Crystal record: Pb2HfSnO6 (R3)

This crystal was modelled from PbHfO3 (R-3) by replacing 50% of the Hf by Zr in an ordered pattern, then replacing Zr by Sn.

Structure relaxed by r2SCAN in our DFT code. Also run on that structure: the hybrid HSE06 (VASP). Relaxed separately: PBEsol (our DFT code).

Computing times, on virtual CPUs of a shared AMD EPYC server
Method | k-points | One run
r2SCAN (our DFT code) | 6×6×6 | 78 s on 1 CPU
PBEsol (our DFT code) | 6×6×6 | 45 s on 1 CPU
LAK (VASP) | 6×6×6 | not given
rMGGAC (VASP) | 6×6×6 | not given
B3LYP (VASP) | 3×3×3 | not given
HSE06 (VASP) | 3×3×3 | not given
HSE06+BSE (VASP) | 6×6×6 | not given
One run is the wall time to compute the 10-atom cell from scratch, at fixed geometry with those k-points, plus any analysis of its bands, orbitals and charges, which differs between methods. The time of a method with +BSE in its name includes its semilocal bands and screening, but not the run whose gap it borrows.

Spin-orbit coupling is left out of the properties listed below, though the crystal holds Pb.

The crystal is trigonal (R3). Its primitive cell in fractional coordinates:
a, b, c = 5.464, 5.464, 7.451 Å; α, β, γ = 111.51°, 90°, 120°
O 0.3035 0.8858 0.8339
O 0.6938 0.109 0.166
O 0.9481 0.2516 0.8339
O 0.057 0.7508 0.166
O 0.5823 0.5304 0.8339
O 0.4153 0.4723 0.166
Sn 0.3338 0.6676 0.0014
Hf 0.6662 0.3324 0.9986
Pb 0.1107 0.2214 0.3321
Pb 0.8894 0.7788 0.6682

At 0 K, r2SCAN finds no imaginary vibration at the zone centre.

Property | r2SCAN | HSE06 | PBEsol
Band gap (eV) | 3.46 | 4.06 | 2.85
Formation energy (eV/atom) | −2.150 | n/a | −1.985
Volume per atom (Å³) | 17.45 | n/a | 16.58
Mean static permittivity | 11.4 | n/a | 13.9
Bulk modulus (GPa) | n/a | n/a | 37

In r2SCAN the gap is indirect; the valence edge is mainly O p and Pb s. The machine-learned potential MACE-MPA-0 disagrees on the volume per atom, giving 19.38 Å³. BLYP in the program VASP has no result, as it relaxes the parent to another structure. Local-orbital LDA+U in the program SIESTA has no result, as it relaxes the parent to another structure. Excitons were added by the Bethe-Salpeter equation (HSE06+BSE, in VASP), on r2SCAN bands moved rigidly to the gap of HSE06. In tests, such excitons' binding energies lay 10 to 90% above those of published calculations. The ions are held still. In a polar crystal their screening weakens the real binding, at times severalfold if it is well under 1 eV. The equation's k-mesh and limited bands can put its refractive index 5% off, or 10% near the absorption edge. HSE06's gap is often 1 to 3 eV too narrow in a wide-gap crystal, and about 1 eV in a thin film, which puts the excitons too low by as much, and an index up to 15% too high. In HSE06+BSE, the lowest direct exciton's binding energy is 0.60 eV, the lowest bright exciton's energy is 3.89 eV and the mean refractive index at 589 nm is 2.26. The binding energy counts from the smallest direct gap, and that exciton is bright.